Relaxed structures: Li2IrOsO6

One point defect at a time was put into Li2IrOsO6: Ir-on-Os antisite; Ir vacancy. The perfect cell has 40 atoms. Its lattice was held, and the atoms relaxed.

A neutral Ir-on-Os antisite in Li2IrOsO6 (R-3), 40-atom cell, relaxed in PBE (VASP):
{"group": "R-3", "cell": {"a": 10.253, "c": 13.255}, "sites": [["Ir", "3a", 0, 0, 0], ["Ir", "3b", 0, 0, 0.5], ["Ir", "9d", 0, 0.5, 0.5], ["Li", "6c", 0, 0, 0.2148], ["Li", "18f", 0.0006, 0.4996, 0.2271], ["O", "18f", 0.0047, 0.8192, 0.2505], ["O", "18f", 0.0049, 0.3189, 0.2503], ["O", "18f", 0.0122, 0.8491, 0.9143], ["O", "18f", 0.0199, 0.1724, 0.4172], ["Os", "9e", 0, 0.5, 0]]}

A neutral Ir vacancy in Li2IrOsO6 (R-3), 40-atom cell, relaxed in PBE (VASP):
{"group": "R-3", "cell": {"a": 10.253, "c": 13.255}, "sites": [["Ir", "9d", 0, 0.5, 0.5], ["Li", "6c", 0, 0, 0.3178], ["Li", "18f", 0.0044, 0.5057, 0.2142], ["O", "18f", 0.0008, 0.1829, 0.7468], ["O", "18f", 0.0063, 0.3545, 0.906], ["O", "18f", 0.0173, 0.8529, 0.9193], ["O", "18f", 0.0196, 0.181, 0.4052], ["Os", "3a", 0, 0, 0], ["Os", "9e", 0, 0.5, 0]]}
